Relaxed structures: Bi2RuAlO6

Hydrostatic pressure was applied to Bi2RuAlO6. The atoms and the lattice relaxed at each pressure.

Bi2RuAlO6 (Fm-3m), at 2 GPa, spin-polarized, relaxed in PBEsol (GPAW):
{"group": "Fm-3m", "cell": {"a": 7.666}, "sites": [["Al", "4b", 0, 0, 0.5], ["Bi", "8c", 0.25, 0.25, 0.25], ["O", "24e", 0, 0, 0.2556], ["Ru", "4a", 0, 0, 0]]}

Bi2RuAlO6 (Fm-3m), at 4 GPa, spin-polarized, relaxed in PBEsol (GPAW):
{"group": "Fm-3m", "cell": {"a": 7.642}, "sites": [["Al", "4b", 0, 0, 0.5], ["Bi", "8c", 0.25, 0.25, 0.25], ["O", "24e", 0, 0, 0.2557], ["Ru", "4a", 0, 0, 0]]}

Bi2RuAlO6 (Fm-3m), at 6 GPa, spin-polarized, relaxed in PBEsol (GPAW):
{"group": "Fm-3m", "cell": {"a": 7.619}, "sites": [["Al", "4b", 0, 0, 0.5], ["Bi", "8c", 0.25, 0.25, 0.25], ["O", "24e", 0, 0, 0.2558], ["Ru", "4a", 0, 0, 0]]}

Bi2RuAlO6 (Fm-3m), at 8 GPa, spin-polarized, relaxed in PBEsol (GPAW):
{"group": "Fm-3m", "cell": {"a": 7.598}, "sites": [["Al", "4b", 0, 0, 0.5], ["Bi", "8c", 0.25, 0.25, 0.25], ["O", "24e", 0, 0, 0.2559], ["Ru", "4a", 0, 0, 0]]}
